Relaxed structures: ScZnSn

One point defect at a time was put into ScZnSn: Zn vacancy; Sn vacancy; Zn-on-Sn antisite. The perfect cell has 24 atoms. Its lattice was held, and the atoms relaxed.

A neutral Zn vacancy in ScZnSn (Pnma), 24-atom cell, relaxed in r2SCAN:
23
Lattice="-6.796 4.298 0 6.796 4.298 0 0 -4.298 -8.2777" pbc="T T T"
Sn -4.99 1.075 -7.552
Sn 1.85 1.075 -7.566
Zn 4.701 1.075 -7.611
Sc -0.041 -1.092 -6.572
Sc -0.041 3.241 -6.572
Sc 3.352 3.183 -5.841
Sc -3.445 3.264 -5.841
Sn -1.603 1.075 -5.042
Zn -5.453 1.075 -4.906
Zn 1.268 1.075 -4.93
Sn 5.269 1.075 -4.87
Sn -5.275 3.233 -3.389
Sn 1.521 3.214 -3.389
Zn -1.353 3.166 -3.339
Zn 5.443 3.281 -3.339
Sc 3.439 1.075 -2.455
Sc -3.317 1.075 -2.415
Sc -0.018 1.075 -1.707
Sc 0.072 5.373 -1.731
Zn -4.615 3.249 -0.75
Zn 2.181 3.198 -0.75
Sn 4.929 3.049 -0.636
Sn -1.867 3.398 -0.636

A neutral Zn vacancy in ScZnSn (Pnma), 24-atom cell, relaxed in PBEsol:
23
Lattice="-6.6749 4.2867 0 6.6749 4.2867 0 0 -4.2867 -8.2128" pbc="T T T"
Zn 4.683 1.072 -7.57
Sn -4.876 1.072 -7.502
Sn 1.825 1.072 -7.521
Sc -0.022 -1.094 -6.487
Sc -0.022 3.238 -6.487
Sc 3.308 3.159 -5.819
Sc -3.366 3.271 -5.819
Sn -1.579 1.072 -5.014
Zn -5.268 1.072 -4.868
Zn 1.284 1.072 -4.897
Sn 5.196 1.072 -4.822
Sn -5.188 3.227 -3.38
Sn 1.487 3.203 -3.38
Zn -1.383 3.152 -3.303
Zn 5.292 3.279 -3.303
Sc -3.266 1.072 -2.359
Sc 3.364 1.072 -2.425
Sc 0.065 5.358 -1.759
Sc -0.029 1.072 -1.711
Zn -4.598 3.238 -0.757
Zn 2.076 3.192 -0.757
Sn 4.831 2.999 -0.587
Sn -1.844 3.431 -0.587

A neutral Sn vacancy in ScZnSn (Pnma), 24-atom cell, relaxed in r2SCAN:
23
Lattice="-6.796 4.298 0 6.796 4.298 0 0 -4.298 -8.2777" pbc="T T T"
Sn -4.772 1.075 -7.459
Sn 1.803 1.075 -7.514
Zn 4.742 1.075 -7.542
Sc -0.019 -1.232 -6.59
Zn -1.782 1.075 -6.563
Sc -0.019 3.381 -6.59
Sc 3.378 3.099 -5.89
Sc -3.418 3.348 -5.89
Zn 0.798 1.075 -4.946
Zn -5.538 1.075 -4.79
Sn 5.311 1.075 -4.672
Zn -1.375 -0.23 -4.07
Zn -1.375 2.379 -4.07
Sn 1.57 3.148 -3.439
Sn -5.226 3.299 -3.439
Sc 3.469 1.075 -2.385
Sc -3.334 1.075 -2.319
Sc 0.051 5.373 -1.742
Sc -0.02 1.075 -1.632
Zn -4.727 3.245 -0.761
Zn 2.069 3.202 -0.761
Sn 4.94 3.109 -0.698
Sn -1.856 3.338 -0.698

A neutral Sn vacancy in ScZnSn (Pnma), 24-atom cell, relaxed in PBEsol:
23
Lattice="-6.6749 4.2867 0 6.6749 4.2867 0 0 -4.2867 -8.2128" pbc="T T T"
Sn 1.775 1.072 -7.462
Zn 4.678 1.072 -7.481
Sn -4.654 1.072 -7.421
Sc -0.008 -1.239 -6.528
Zn -1.718 1.072 -6.541
Sc -0.008 3.383 -6.528
Sc 3.321 3.091 -5.851
Sc -3.354 3.339 -5.851
Zn 0.788 1.072 -4.92
Zn -5.361 1.072 -4.773
Sn 5.232 1.072 -4.627
Zn -1.362 -0.256 -3.997
Zn -1.362 2.4 -3.997
Sn 1.532 3.138 -3.421
Sn -5.143 3.292 -3.421
Sc 3.399 1.072 -2.36
Sc -3.293 1.072 -2.279
Sc 0.043 5.358 -1.748
Sc -0.021 1.072 -1.619
Zn -4.702 3.232 -0.759
Zn 1.973 3.198 -0.759
Sn 4.845 3.09 -0.69
Sn -1.83 3.34 -0.69

A neutral Zn-on-Sn antisite in ScZnSn (Pnma), 24-atom cell, relaxed in r2SCAN:
24
Lattice="-6.796 4.298 0 6.796 4.298 0 0 -4.298 -8.2777" pbc="T T T"
Sn -4.904 1.075 -7.533
Sn 1.883 1.075 -7.467
Zn 4.723 1.075 -7.487
Zn -2.006 1.075 -7.389
Sc -0.056 -1.074 -6.589
Sc -0.056 3.223 -6.589
Sc -3.397 3.185 -5.78
Sc 3.399 3.262 -5.78
Zn -5.451 1.075 -4.884
Zn -1.625 1.075 -4.933
Zn 0.984 1.075 -4.878
Sn 5.305 1.075 -4.815
Zn -1.304 -0.898 -3.511
Zn -1.304 3.047 -3.511
Sn 1.534 3.194 -3.398
Sn -5.262 3.253 -3.398
Sc -3.324 1.075 -2.534
Sc 3.459 1.075 -2.434
Sc 0.046 1.075 -1.66
Sc 0.066 5.373 -1.694
Zn -4.688 3.199 -0.759
Sn -1.859 3.238 -0.776
Zn 2.108 3.248 -0.759
Sn 4.937 3.209 -0.776

A neutral Zn-on-Sn antisite in ScZnSn (Pnma), 24-atom cell, relaxed in PBEsol:
24
Lattice="-6.6749 4.2867 0 6.6749 4.2867 0 0 -4.2867 -8.2128" pbc="T T T"
Sn -4.816 1.072 -7.49
Sn 1.861 1.072 -7.433
Zn 4.696 1.072 -7.434
Zn -1.929 1.072 -7.321
Sc -0.043 -1.069 -6.503
Sc -0.043 3.212 -6.503
Sc -3.331 3.188 -5.764
Sc 3.344 3.242 -5.764
Zn -5.291 1.072 -4.856
Zn -1.576 1.072 -4.871
Zn 1.055 1.072 -4.853
Sn 5.217 1.072 -4.77
Zn -1.338 -0.913 -3.468
Zn -1.338 3.057 -3.468
Sn -5.176 3.237 -3.385
Sn 1.498 3.193 -3.385
Sc -3.281 1.072 -2.473
Sc 3.382 1.072 -2.398
Sc 0.026 1.072 -1.692
Sc 0.049 5.358 -1.707
Zn -4.661 3.196 -0.758
Sn -1.834 3.235 -0.752
Zn 2.014 3.234 -0.758
Sn 4.841 3.195 -0.752
